Relaxed structures: Ba3Al2Si2

In Ba3Al2Si2, every Ba atom was replaced by Ca or Sr. Each began in the structure of Ba3Al2Si2, and the atoms and the lattice relaxed within its symmetry.

Ba3Al2Si2 (Immm), relaxed in r2SCAN (VASP):
{"group": "Immm", "cell": {"a": 4.306, "b": 5.141, "c": 19.956}, "sites": [["Al", "4i", 0, 0, 0.0652], ["Ba", "2c", 0, 0, 0.5], ["Ba", "4j", 0, 0.5, 0.1848], ["Si", "4j", 0, 0.5, 0.3667]]}

Sr3Al2Si2 (Immm), held on the lattice of Ba3Al2Si2, relaxed in r2SCAN (VASP):
{"group": "Immm", "cell": {"a": 4.306, "b": 5.141, "c": 19.956}, "sites": [["Al", "4i", 0, 0, 0.066], ["Si", "4j", 0, 0.5, 0.3633], ["Sr", "2c", 0, 0, 0.5], ["Sr", "4j", 0, 0.5, 0.1816]]}

Sr3Al2Si2 (Immm), held on the lattice of Ba3Al2Si2, relaxed in PBEsol (VASP):
{"group": "Immm", "cell": {"a": 4.254, "b": 5.011, "c": 19.82}, "sites": [["Al", "4i", 0, 0, 0.0663], ["Si", "4j", 0, 0.5, 0.3623], ["Sr", "2c", 0, 0, 0.5], ["Sr", "4j", 0, 0.5, 0.1824]]}
